Relaxed structures: Zn6GaAl

The Al and Ga atoms of Zn6GaAl were arranged in different patterns on the sites that they share. All patterns used one cell of 24 atoms with 6 of these sites, and the atoms and the lattice relaxed.

Zn6GaAl (Cmmm), P4/mmm order, relaxed in PBEsol (VASP):
{"group": "Cmmm", "cell": {"a": 5.484, "b": 5.539, "c": 7.82}, "sites": [["Al", "2c", 0, 0.5, 0.5], ["Ga", "2b", 0, 0.5, 0], ["Zn", "2a", 0, 0, 0], ["Zn", "2d", 0, 0, 0.5], ["Zn", "8m", 0.25, 0.25, 0.252]]}
